Computed properties of Be4CuZn (F-43m)

The starting structure is that of Be2Cu (Fd-3m), with half of the Cu replaced by Zn in one ordered arrangement.

VASP relaxed the cell in PBE, with PBE PAW potentials (Be, Cu, Zn), a 500 eV cutoff, Gaussian smearing of 0.1 eV. A copy was also relaxed with the machine-learned potential MACE-MPA-0.

Computing times, on virtual CPUs of a shared server
Method | k-points | One run
PBE (VASP) | 10×10×10 | not given
SCAN (GPAW) | 10×10×10 | 98 s on 4 CPUs
MACE-MPA-0 | n/a | under 1 s on 1 CPU
One run is the wall time to compute the 6-atom cell from scratch, at fixed geometry with those k-points, plus any analysis of its bands, orbitals and charges, which differs between methods.

The density of states is a broadened average over interpolated bands, and can be 20% or more from the value at the Fermi level itself. PBE: This metal's shear constants change too much with the k-mesh or smearing to give.

Formation energy (eV/atom): PBE gives −0.068, MACE-MPA-0 gives −0.080
Bulk modulus (GPa): PBE gives 125, MACE-MPA-0 gives 150
Density of states within 0.4 eV of E_F (states/eV per atom): PBE gives 0.15

At 0 K, PBE finds no imaginary vibration at the zone centre.

data_Be4CuZn
_symmetry_space_group_name_H-M 'F-43m'
_symmetry_Int_Tables_number 216
_cell_length_a 6.097
_cell_length_b 6.097
_cell_length_c 6.097
_cell_angle_alpha 90
_cell_angle_beta 90
_cell_angle_gamma 90
loop_
_atom_site_label
_atom_site_fract_x
_atom_site_fract_y
_atom_site_fract_z
Be1 0.1255 0.1255 0.1255
Cu1 0 0 0.5
Zn1 0.25 0.25 0.75